Relaxed structures: CaO2

In CaO2, every Ca atom was replaced by Mg or Ba. Each began in the structure of CaO2, and the atoms and the lattice relaxed within its symmetry.

CaO2 (Immm), relaxed in r2SCAN (our DFT code):
{"group": "Immm", "cell": {"a": 3.996, "b": 4.177, "c": 4.564}, "sites": [["Ca", "2a", 0, 0, 0], ["O", "4h", 0, 0.1785, 0.5]]}

CaO2 (Immm), relaxed in LDA (our DFT code):
{"group": "Immm", "cell": {"a": 3.923, "b": 4.076, "c": 4.488}, "sites": [["Ca", "2a", 0, 0, 0], ["O", "4h", 0, 0.1795, 0.5]]}

CaO2 (Immm), relaxed in vdW-DF3-opt1 (Quantum ESPRESSO):
{"group": "Immm", "cell": {"a": 3.988, "b": 4.15, "c": 4.545}, "sites": [["Ca", "2a", 0, 0, 0], ["O", "4h", 0, 0.1816, 0.5]]}

CaO2 (Immm), relaxed in r2SCAN+D3(BJ)+SOC (our DFT code):
{"group": "Immm", "cell": {"a": 3.982, "b": 4.156, "c": 4.549}, "sites": [["Ca", "2a", 0, 0, 0], ["O", "4h", 0, 0.1791, 0.5]]}

MgO2 (Immm), unstable to distortion according to a learned potential, relaxed in r2SCAN (our DFT code):
{"group": "Immm", "cell": {"a": 3.485, "b": 3.865, "c": 4.224}, "sites": [["Mg", "2a", 0, 0, 0], ["O", "4h", 0, 0.1923, 0.5]]}

MgO2 (Immm), unstable to distortion according to a learned potential, relaxed in vdW-DF3-opt1 (Quantum ESPRESSO):
{"group": "Immm", "cell": {"a": 3.499, "b": 3.868, "c": 4.229}, "sites": [["Mg", "2a", 0, 0, 0], ["O", "4h", 0, 0.1947, 0.5]]}

MgO2 (Immm), unstable to distortion according to a learned potential, relaxed in r2SCAN+D3(BJ)+SOC (our DFT code):
{"group": "Immm", "cell": {"a": 3.475, "b": 3.851, "c": 4.201}, "sites": [["Mg", "2a", 0, 0, 0], ["O", "4h", 0, 0.1926, 0.5]]}

MgO2 (Immm), unstable to distortion according to a learned potential, relaxed in HISS (our DFT code):
{"group": "Immm", "cell": {"a": 3.408, "b": 3.851, "c": 4.277}, "sites": [["Mg", "2a", 0, 0, 0], ["O", "4h", 0, 0.1865, 0.5]]}

MgO2 (Immm), unstable to distortion according to a learned potential, relaxed in optB88-vdW (CP2K):
{"group": "Immm", "cell": {"a": 3.567, "b": 3.917, "c": 4.258}, "sites": [["Mg", "2a", 0, 0, 0], ["O", "4h", 0, 0.1958, 0.5]]}

BaO2 (Immm), unstable to distortion according to a learned potential, relaxed in vdW-DF3-opt1 (Quantum ESPRESSO):
{"group": "Immm", "cell": {"a": 4.494, "b": 4.602, "c": 5.245}, "sites": [["Ba", "2a", 0, 0, 0], ["O", "4h", 0, 0.164, 0.5]]}

BaO2 (Immm), unstable to distortion according to a learned potential, relaxed in r2SCAN+D3(BJ)+SOC (our DFT code):
{"group": "Immm", "cell": {"a": 4.49, "b": 4.617, "c": 5.239}, "sites": [["Ba", "2a", 0, 0, 0], ["O", "4h", 0, 0.1615, 0.5]]}
